Relaxed structures: HfCu2In

Films of HfCu2In with (110) faces were cut to different thicknesses. Each has the bulk's composition, and bare surfaces. The in-plane lattice was held at the bulk's, and all atoms relaxed.

HfCu2In (Fm-3m), relaxed in r2SCAN:
{"group": "Fm-3m", "cell": {"a": 6.349}, "sites": [["Cu", "8c", 0.25, 0.25, 0.25], ["Hf", "4a", 0, 0, 0], ["In", "4b", 0, 0, 0.5]]}

The (110) surface of HfCu2In (Fm-3m), 4.5 Å film, relaxed in r2SCAN:
8
Lattice="4.4896 0 0 0 6.3492 0 0 0 15.2325" pbc="T T F"
In 2.245 0 6.213
Cu 0 1.852 6.28
Cu 0 4.498 6.28
Hf 2.245 3.175 7.06
Hf 0 0 8.173
Cu 2.245 1.323 8.952
In 0 3.175 9.02
Cu 2.245 5.026 8.952

The (110) surface of HfCu2In (Fm-3m), 4.5 Å film, relaxed in PBEsol:
8
Lattice="4.4648 0 0 0 6.3142 0 0 0 15.2325" pbc="T T F"
In 2.232 0 6.223
Cu 0 1.842 6.288
Cu 0 4.473 6.288
Hf 2.232 3.157 7.058
Hf 0 0 8.174
Cu 2.232 1.315 8.945
Cu 2.232 4.999 8.945
In 0 3.157 9.009

The (110) surface of HfCu2In (Fm-3m), 6.7 Å film, relaxed in r2SCAN:
12
Lattice="4.4896 0 0 0 6.3492 0 0 0 17.4651" pbc="T T F"
In 2.245 0 6.317
Cu 0 1.653 6.495
Cu 0 4.696 6.495
Hf 2.245 3.175 6.607
Hf 0 0 8.733
Cu 2.245 1.485 8.733
In 0 3.175 8.733
Cu 2.245 4.864 8.733
Hf 2.245 3.175 10.858
Cu 0 1.653 10.97
Cu 0 4.696 10.97
In 2.245 0 11.148

The (110) surface of HfCu2In (Fm-3m), 6.7 Å film, relaxed in PBEsol:
12
Lattice="4.4648 0 0 0 6.3142 0 0 0 17.4651" pbc="T T F"
In 2.232 0 6.335
Cu 0 1.637 6.507
Cu 0 4.677 6.507
Hf 2.232 3.157 6.618
Hf 0 0 8.733
Cu 2.232 1.482 8.733
In 0 3.157 8.733
Cu 2.232 4.832 8.733
Hf 2.232 3.157 10.847
Cu 0 1.637 10.958
Cu 0 4.677 10.958
In 2.232 0 11.13

The (110) surface of HfCu2In (Fm-3m), 8.9 Å film, relaxed in r2SCAN:
16
Lattice="4.4896 0 0 0 6.3492 0 0 0 19.6976" pbc="T T F"
In 2.245 0 6.289
Cu 0 1.698 6.536
Hf 2.245 3.175 6.518
Cu 0 4.652 6.536
Cu 2.245 1.574 8.646
Cu 2.245 4.775 8.646
Hf 0 0 8.717
In 0 3.175 8.808
In 2.245 0 10.89
Hf 2.245 3.175 10.981
Cu 0 1.601 11.051
Cu 0 4.749 11.051
Hf 0 0 13.18
Cu 2.245 1.477 13.162
Cu 2.245 4.872 13.162
In 0 3.175 13.409

The (110) surface of HfCu2In (Fm-3m), 8.9 Å film, relaxed in PBEsol:
16
Lattice="4.4648 0 0 0 6.3142 0 0 0 19.6976" pbc="T T F"
In 2.232 0 6.308
Hf 2.232 3.157 6.538
Cu 0 1.683 6.553
Cu 0 4.631 6.553
Hf 0 0 8.722
Cu 2.232 1.567 8.655
Cu 2.232 4.747 8.655
In 0 3.157 8.815
In 2.232 0 10.882
Cu 0 1.59 11.042
Hf 2.232 3.157 10.976
Cu 0 4.725 11.042
Cu 2.232 1.474 13.145
Cu 2.232 4.84 13.145
Hf 0 0 13.159
In 0 3.157 13.39
